Computed properties of MoAl2 (I41/amd)

The starting structure is that of TiAl2 (I4_1/amd), with Ti replaced by Mo.

VASP relaxed the cell in PBE, with PBE PAW potentials (Al, Mo_sv), a 450 eV cutoff, Gaussian smearing of 0.1 eV. A copy was also relaxed with the machine-learned potential PET-OMAD-S.

Computing times, on virtual CPUs of a shared server
Method | k-points | Work | Runs | Total CPU time
PBE (VASP) | 8×8×8 | 5 cells of 12 atoms, relaxed | 19 | 77 min
PET-OMAD-S | n/a | 5 cells of 12 atoms, relaxed, some with phonons and elastic constants | 44 | under 20 s
This crystal was computed as one of a series. A total includes any relaxation, mostly from another method's geometry, and further runs for band edges, spin states, other properties or references, whose cells and meshes can differ.

A machine-learned potential finds that this structure, once disturbed, distorts and gains at least 5 meV per atom. The density of states is a broadened average over interpolated bands, and can be 20% or more from the value at the Fermi level itself. The k-mesh alone can make changes of about 3% in the density of states, so its trend here is hardly resolved.

{"space_group": "I41/amd (No. 141, origin choice 1)", "abc_angstrom": [3.899, 3.899, 24.062], "angles": [90, 90, 90], "sites": [["Al", "8e", 0, 0, 0.4122], ["Al", "8e", 0, 0, 0.2509], ["Mo", "8e", 0, 0, 0.0747]]}

At 0 K, PET-OMAD-S finds it unstable against strain.

Method | Formation energy (eV/atom) | Volume per atom (Å³) | Density of states within 0.4 eV of E_F (states/eV per atom)
PBE | −0.152 | 15.24 | 0.79
PET-OMAD-S | −0.157 | 14.84 | n/a

It has no band gap in PBE, and the states at the Fermi level are mainly Mo d. The force field EAM has no result, as it relaxes the parent to another structure.